Relaxed structures: CuInSn

In CuInSn, every Sn atom was replaced by Si, Sb or Bi. Each began in the structure of CuInSn, and the atoms and the lattice relaxed within its symmetry.

CuInSn (I4mm), unstable to distortion according to a learned potential, relaxed in rev-vdW-DF2 (VASP):
{"group": "I4mm", "cell": {"a": 3.195, "c": 12.397}, "sites": [["Cu", "2a", 0, 0, 0.9998], ["In", "2a", 0, 0, 0.6423], ["Sn", "2a", 0, 0, 0.3579]]}

CuInSn (I4mm), unstable to distortion according to a learned potential, relaxed in LDA (CP2K):
{"group": "I4mm", "cell": {"a": 3.107, "c": 12.258}, "sites": [["Cu", "2a", 0, 0, 0.0014], ["In", "2a", 0, 0, 0.6408], ["Sn", "2a", 0, 0, 0.3578]]}

CuInSi (I4mm), unstable to distortion according to a learned potential, relaxed in rev-vdW-DF2 (VASP):
{"group": "I4mm", "cell": {"a": 2.998, "c": 11.646}, "sites": [["Cu", "2a", 0, 0, 0.9801], ["In", "2a", 0, 0, 0.6569], ["Si", "2a", 0, 0, 0.3631]]}

CuInSi (I4mm), unstable to distortion according to a learned potential, relaxed in LDA (CP2K):
{"group": "I4mm", "cell": {"a": 2.908, "c": 11.618}, "sites": [["Cu", "2a", 0, 0, 0.9832], ["In", "2a", 0, 0, 0.6544], ["Si", "2a", 0, 0, 0.3624]]}

CuInSb (I4mm), unstable to distortion according to a learned potential, relaxed in LDA (CP2K):
{"group": "I4mm", "cell": {"a": 3.146, "c": 12.423}, "sites": [["Cu", "2a", 0, 0, 0.9988], ["In", "2a", 0, 0, 0.6391], ["Sb", "2a", 0, 0, 0.3621]]}

CuInBi (I4mm), unstable to distortion according to a learned potential, relaxed in rev-vdW-DF2 (VASP):
{"group": "I4mm", "cell": {"a": 3.281, "c": 12.85}, "sites": [["Bi", "2a", 0, 0, 0.3601], ["Cu", "2a", 0, 0, 0.0027], ["In", "2a", 0, 0, 0.6372]]}

CuInBi (I4mm), unstable to distortion according to a learned potential, relaxed in LDA (CP2K):
{"group": "I4mm", "cell": {"a": 3.222, "c": 12.549}, "sites": [["Bi", "2a", 0, 0, 0.3589], ["Cu", "2a", 0, 0, 0.0061], ["In", "2a", 0, 0, 0.6351]]}

CuInBi (I4mm), held on the lattice of CuInSn, relaxed in rev-vdW-DF2 (VASP):
{"group": "I4mm", "cell": {"a": 3.195, "c": 12.396}, "sites": [["Bi", "2a", 0, 0, 0.3553], ["Cu", "2a", 0, 0, 0.0051], ["In", "2a", 0, 0, 0.6397]]}

CuInBi (I4mm), held on the lattice of CuInSn, relaxed in LDA (CP2K):
{"group": "I4mm", "cell": {"a": 3.107, "c": 12.258}, "sites": [["Bi", "2a", 0, 0, 0.3546], ["Cu", "2a", 0, 0, 0.0071], ["In", "2a", 0, 0, 0.6383]]}
